Relaxed structures: Cu2CdGeTe4

In Cu2CdGeTe4, a fraction x of the Cd atoms was replaced by Zn. Every composition used one cell of 16 atoms with 2 of these sites, and the atoms and the lattice relaxed.

Cu2CdGeTe4 (C2), relaxed in PBEsol (Quantum ESPRESSO):
{"group": "C2", "cell": {"a": 8.613, "b": 12.154, "c": 6.089, "beta": 134.97}, "sites": [["Cd", "2a", 0, 0.9999, 0], ["Cu", "2a", 0, 0.5001, 0], ["Cu", "2b", 0, 0.75, 0.5], ["Ge", "2b", 0, 0.2499, 0.5], ["Te", "4c", 0.2256, 0.6285, 0.4643], ["Te", "4c", 0.2382, 0.3716, 0.0126]]}

Cu2CdGeTe4 (C2), relaxed in SG4 (VASP):
{"group": "C2", "cell": {"a": 8.587, "b": 12.123, "c": 6.072, "beta": 134.97}, "sites": [["Cd", "2a", 0, 0.9999, 0], ["Cu", "2a", 0, 0.5001, 0], ["Cu", "2b", 0, 0.75, 0.5], ["Ge", "2b", 0, 0.2499, 0.5], ["Te", "4c", 0.2251, 0.6287, 0.4633], ["Te", "4c", 0.2377, 0.3714, 0.0126]]}

Cu4ZnCdGe2Te8 (C2), relaxed in SG4 (VASP):
{"group": "C2", "cell": {"a": 8.517, "b": 12.004, "c": 8.519, "beta": 90.02}, "sites": [["Cd", "2b", 0, 0.5001, 0.5], ["Cu", "2a", 0, 0.5018, 0], ["Cu", "2b", 0, 0.998, 0.5], ["Cu", "4c", 0.246, 0.7499, 0.7549], ["Ge", "4c", 0.2494, 0.2501, 0.7527], ["Te", "4c", 0.0059, 0.8771, 0.7441], ["Te", "4c", 0.008, 0.3709, 0.2309], ["Te", "4c", 0.232, 0.1306, 0.4927], ["Te", "4c", 0.2425, 0.6213, 0.9941], ["Zn", "2a", 0, 0.0001, 0]]}

Cu4ZnCdGe2Te8 (C2), relaxed in r2SCAN (GPAW):
{"group": "C2", "cell": {"a": 8.575, "b": 12.099, "c": 8.587, "beta": 90.01}, "sites": [["Cd", "2b", 0, 0.5, 0.5], ["Cu", "2a", 0, 0.4984, 0], ["Cu", "2b", 0, 0.0018, 0.5], ["Cu", "4c", 0.247, 0.25, 0.2454], ["Ge", "4c", 0.2495, 0.7501, 0.2467], ["Te", "4c", 0.0034, 0.1235, 0.2549], ["Te", "4c", 0.0046, 0.6293, 0.768], ["Te", "4c", 0.2334, 0.8687, 0.5038], ["Te", "4c", 0.2435, 0.3782, 0.0037], ["Zn", "2a", 0, 0.0002, 0]]}

Cu2ZnGeTe4 (C2), relaxed in PBEsol (Quantum ESPRESSO):
{"group": "C2", "cell": {"a": 8.474, "b": 11.905, "c": 5.992, "beta": 134.99}, "sites": [["Cu", "2a", 0, 0.5, 0], ["Cu", "2b", 0, 0.75, 0.5], ["Ge", "2b", 0, 0.2499, 0.5], ["Te", "4c", 0.2367, 0.6232, 0.4877], ["Te", "4c", 0.2494, 0.8769, 0.9863], ["Zn", "2a", 0, 0.9999, 0]]}

Cu2ZnGeTe4 (C2), relaxed in SG4 (VASP):
{"group": "C2", "cell": {"a": 8.449, "b": 11.873, "c": 5.975, "beta": 134.98}, "sites": [["Cu", "2a", 0, 0.5, 0], ["Cu", "2b", 0, 0.7501, 0.5], ["Ge", "2b", 0, 0.2499, 0.5], ["Te", "4c", 0.2363, 0.6232, 0.487], ["Te", "4c", 0.2497, 0.8768, 0.9862], ["Zn", "2a", 0, 0, 0]]}
